BaCoGe2O6 (C2/c)

The starting structure is that of CaMgSi2O6 (C2/c), with Mg replaced by Co, Si replaced by Ge, and Ca replaced by Ba.

Method
VASP relaxed the atoms and the lattice in PBE+U, with PBE PAW potentials (O, Co, Ge_d, Ba_sv_GW), a 520 eV cutoff, Gaussian smearing of 0.05 eV, U = 3.32 eV on Co d and 3×3×4 k-points along the computed cell's own vectors. r2SCAN was run once at that geometry, with no U, from the same starting spins. The spins are collinear and spin–orbit coupling is left out, so no moment has an orbital part. An atom's moment is the part within a sphere round it, so the atoms' moments needn't add up to the cell's. In a test, such moments on V to Ni lay typically 0.2 to 0.4 μB from measured ordered moments. In a test, a search of spin orders like the one below ended with antiparallel spins for three in four known antiferromagnets, and with parallel ones for seven in eight ferromagnets.

Computing times, on virtual CPUs of a shared Intel Xeon server
Method | k-points | Work | Runs | Total CPU time
PBE+U (VASP) | 3×3×4 | 1 cell of 20 atoms, relaxed | 5 | 75 min
r2SCAN (VASP) | 3×3×4 | 1 cell of 20 atoms, fixed geometry | 1 | 36 min
A total includes any relaxation, mostly from another method's geometry, and further runs for band edges, spin states, other properties or references, whose cells and meshes can differ.

The PBE+U formation energy is against the pure elements, each relaxed by the same method but with no U on Co. It includes the fitted corrections of Wang et al. (2021) that the Materials Project uses: −0.687 eV for each O and −1.638 eV for each Co. In a test on known compounds, such values lay typically 0.05 eV per atom from measured enthalpies, and over 0.18 in one case of ten. It doesn't show whether the crystal is stable against other compounds.

Structure
The crystal is monoclinic (C2/c). Its 20-atom cell in fractional coordinates:
a, b, c = 7.19, 7.19, 5.593 Å; α, β, γ = 102.02°, 102.02°, 84.95°
O 0.6372 0.663 0.5406
O 0.337 0.3628 0.9594
O 0.3628 0.337 0.4594
O 0.663 0.6372 0.0406
O 0.3961 0.9057 0.2277
O 0.0943 0.6039 0.2723
O 0.6039 0.0943 0.7723
O 0.9057 0.3961 0.7277
O 0.9676 0.8205 0.884
O 0.1795 0.0324 0.616
O 0.0324 0.1795 0.116
O 0.8205 0.9676 0.384
Co 0.9094 0.0906 0.75
Co 0.0906 0.9094 0.25
Ge 0.1823 0.3719 0.1796
Ge 0.8177 0.6281 0.8204
Ge 0.6281 0.8177 0.3204
Ge 0.3719 0.1823 0.6796
Ba 0.3032 0.6968 0.75
Ba 0.6968 0.3032 0.25

Spin moments in μB, in the same order of atoms:
PBE+U: 0.00 0.00 0.00 0.00 −0.02 −0.02 0.02 0.02 0.00 0.00 0.00 0.00 2.74 −2.74 −0.01 0.01 −0.01 0.01 0.00 0.00
r2SCAN: 0.00 0.00 0.00 0.00 −0.02 −0.02 0.02 0.02 −0.01 −0.01 0.01 0.01 2.70 −2.70 −0.01 0.01 −0.01 0.01 0.00 0.00

Results
Property | Method and value
Net spin moment of the 20-atom cell | PBE+U gives 0.00 μB, r2SCAN gives 0.00 μB
Formation energy | PBE+U gives −2.252 eV/atom
Volume | PBE+U gives 13.82 Å³ per atom

In PBE+U the state given has antiparallel spins that cancel, and a gap at the computed k-points. Its spins started with sizes of 4 μB on Co. The crystal was first relaxed from a start with parallel spins, and one other pattern of signs was then tried at that geometry. That lay 7 meV per atom of Co below the first state, so it was relaxed in its turn and is the one given. The first had parallel spins, with a net moment of 6.00 μB for this cell. So small a difference leaves the true order open. The relaxation kept the symmetry of the atoms and their starting spins. Any distortions of under 0.02 Å were then averaged out.